Crystal record: MgZn5Al4N8 (C2)

This crystal was built from Mg3Al2N4 (C2/c) by replacing 83.3% of the Mg by Zn in an ordered pattern.

r2SCAN: meta-GGA DFT (VASP), gave the structure
HSE06@PBE: hybrid DFT (GPAW), at the r2SCAN geometry
PBEsol: plane-wave DFT (VASP), relaxed for itself

Computing times, on virtual CPUs of a shared server
Method | k-points | One run
r2SCAN (VASP) | 4×4×4 | not given
r2SCAN (GPAW) | 4×4×4 | 29 min on 8 CPUs
PBEsol (VASP) | 4×4×4 | not given
HSE06@PBE (GPAW) | 2×2×3 | 4.1 min on 4 CPUs
One run is the wall time to compute the 18-atom cell from scratch, at fixed geometry with those k-points, plus any analysis of its bands, orbitals and charges, which differs between methods.

The cell's proportions changed by 52% as it relaxed.

data_MgZn5Al4N8
_symmetry_space_group_name_H-M 'C2'
_symmetry_Int_Tables_number 5
_cell_length_a 13.092
_cell_length_b 6.466
_cell_length_c 5.393
_cell_angle_alpha 90
_cell_angle_beta 96.82
_cell_angle_gamma 90
loop_
_atom_site_label
_atom_site_fract_x
_atom_site_fract_y
_atom_site_fract_z
N1 0.3249 0.3697 0.6726
N2 0.1724 0.1315 0.8259
N3 0.1139 0.407 0.3134
N4 0.386 0.0946 0.1852
Zn1 0.362 0.3688 0.3331
Zn2 0.1405 0.1299 0.1705
Zn3 0 0.543 0.5
Mg1 0 0.4481 0
Al1 0.1793 0.3778 0.6463
Al2 0.1809 0.625 0.148

Mg has 4 N at 2.12 to 2.13 Å; Al has 4 N at 1.86 to 1.93 Å.

Property | r2SCAN | HSE06@PBE | PBEsol
Band gap (eV) | 1.72 | 2.62 | 1.36
Formation energy (eV/atom) | −0.748 | n/a | −0.634
Volume per atom (Å³) | 12.59 | n/a | 12.62
Harmonic-mean electron mass (m_e) | 0.292 | n/a | 0.264
Harmonic-mean hole mass (m_e) | 1.34 | n/a | 1.28

In r2SCAN the gap is nearly direct; the valence edge is mainly N p and Zn d.

At 0 K, the machine-learned potential PET-OMAD-S+D3(BJ) finds no imaginary vibration in a supercell of 36 atoms.